Computed properties of La3Tl4Sn2 (C2/m)

La3Tl4Sn2 was derived from La3Ga4Sn2 (C2/m) by replacing Ga by Tl.

Method
We optimised the atoms and lattice with plane-wave r2SCAN in VASP, keeping the symmetry. For comparison we relaxed it with PBEsol (VASP) and the machine-learned potential PET-OMat-S.

Computing times, on virtual CPUs of a shared Intel Xeon server
Method | k-points | One run
r2SCAN (VASP) | 8×8×4 | 13 min on 16 CPUs
PBEsol (VASP) | 8×8×4 | 3.4 min on 8 CPUs
SCAN+rVV10 (VASP) | 8×8×4 | 10 min on 12 CPUs
PET-OMat-S | n/a | under 1 s on 1 CPU
One run is the wall time to compute the 9-atom cell from scratch, at fixed geometry with those k-points, plus any analysis of its bands, orbitals and charges, which differs between methods.

The density of states is a broadened average over interpolated bands, and can be 20% or more from the value at the Fermi level itself.

Properties
Property | r2SCAN | PBEsol | PET-OMat-S
Formation energy (eV/atom) | −0.594 | −0.522 | −0.477
Volume per atom (Å³) | 30.73 | 29.36 | 31.25
Bulk modulus (GPa) | n/a | n/a | 47
Density of states at E_F (states/eV per atom) | 0.31 | 0.33 | n/a

It has no band gap in r2SCAN, and the states at the Fermi level are mainly La d and Tl p.

Stability
At 0 K, PET-OMat-S finds no imaginary vibration in a supercell of 36 atoms.

Structure
The crystal is monoclinic (C2/m). Its primitive cell in extended XYZ format, in Å:
9
Lattice="6.6732 -0.0597 -0.1287 4.9952 4.4253 -0.1287 -1.731 -0.6476 9.3101" pbc="T T T"
Tl -0.527 -0.197 3.206
Tl 10.464 3.915 5.847
Tl 2.015 0.754 9.156
Tl 7.923 2.964 -0.103
Sn 3.005 1.124 6.381
Sn 6.933 2.594 2.671
La 0 0 0
La 3.24 1.212 3.058
La 6.697 2.506 5.995